Relaxed structures: Fe5Ir

In Fe5Ir, every Fe atom was replaced by Mn or Co. Each began in the structure of Fe5Ir, and the atoms and the lattice relaxed within its symmetry.

Fe5Ir (P4/mmm), spin-polarized, relaxed in OFR2 (VASP):
{"group": "P4/mmm", "cell": {"a": 2.854, "c": 8.688}, "sites": [["Fe", "1a", 0, 0, 0], ["Fe", "2g", 0, 0, 0.3188], ["Fe", "2h", 0.5, 0.5, 0.1606], ["Ir", "1d", 0.5, 0.5, 0.5]]}

Co5Ir (P4/mmm), spin-polarized, relaxed in OFR2 (VASP):
{"group": "P4/mmm", "cell": {"a": 2.567, "c": 10.134}, "sites": [["Co", "1a", 0, 0, 0], ["Co", "2g", 0, 0, 0.3183], ["Co", "2h", 0.5, 0.5, 0.1591], ["Ir", "1d", 0.5, 0.5, 0.5]]}
